Computed properties of Nb2W3Co4 (P-3m1)

This crystal was built from Nb2W3Mo4 (P-3m1) by replacing Mo by Co.

We optimised the atoms and lattice with plane-wave r2SCAN in our DFT code, keeping the symmetry. We then ran PBEsol+SOC (VASP) on the result. For comparison we relaxed it with the hybrid HSE12s (our DFT code) and PBEsol (our DFT code).

Computing times, on virtual CPUs of a shared Intel Xeon server
Method | k-points | One run
r2SCAN (our DFT code) | 8×8×4 | 3.7 min on 2 CPUs
PBEsol (our DFT code) | 8×8×4 | 2.7 min on 1 CPU
PBEsol+SOC (VASP) | 8×8×4 | not given
HSE12s (our DFT code) | 8×8×4 | 2.9 min on 16 CPUs
One run is the wall time to compute the 9-atom cell from scratch, at fixed geometry with those k-points, plus any analysis of its bands, orbitals and charges, which differs between methods.

r2SCAN tends to overstate a metal's moments. HSE12s tends to make a metal's bands too wide and its moments too large, so a GGA is often nearer to measurement. HSE12s is a refit of the screened hybrid HSE06, with more exact exchange of half the range. The density of states is a broadened average over interpolated bands, and can be 20% or more from the value at the Fermi level itself. The spins were started parallel, and another order may lie lower. A review of the runs doubts the highest phonon at Γ, spin moment per atom, density of states, volume per atom and formation energy from PBEsol (our DFT code), as this method may have relaxed the cell to another structure than the given one.

The crystal is trigonal, P-3m1 (No. 164), with a = 4.360 Å, c = 7.863 Å. Its sites are Nb 2d (1/3, 2/3, 0.213); Co 2c (0, 0, 0.330), 2d (2/3, 1/3, 0.115); W 1a (0, 0, 0), 2d (2/3, 1/3, 0.445).

Property | Method and value
Formation energy (eV/atom) | r2SCAN gives 0.090, PBEsol gives 0.141
Spin moment per atom (μB) | r2SCAN gives 0.90, HSE12s gives 0.94, PBEsol gives 0.23, PBEsol+SOC gives 0.80
Volume per atom (Å³) | r2SCAN gives 14.38, HSE12s gives 14.68, PBEsol gives 13.76
Density of states at E_F (states/eV per atom) | r2SCAN gives 0.63, HSE12s gives 0.43, PBEsol gives 1.18, PBEsol+SOC gives 1.11
Highest phonon at Γ (cm⁻¹) | r2SCAN gives 245, PBEsol gives 260

It has no band gap in r2SCAN, and the states at the Fermi level are mainly W d, Co d and Nb d. It has none in HSE12s either. The machine-learned potential SevenNet-0 disagrees on the formation energy, giving −0.083 eV/atom.

At 0 K, r2SCAN finds no imaginary vibration at the zone centre, though the machine-learned potential SevenNet-0 finds it unstable, with imaginary vibration at the zone centre (down to 37i cm⁻¹). In r2SCAN it is unstable against its elements.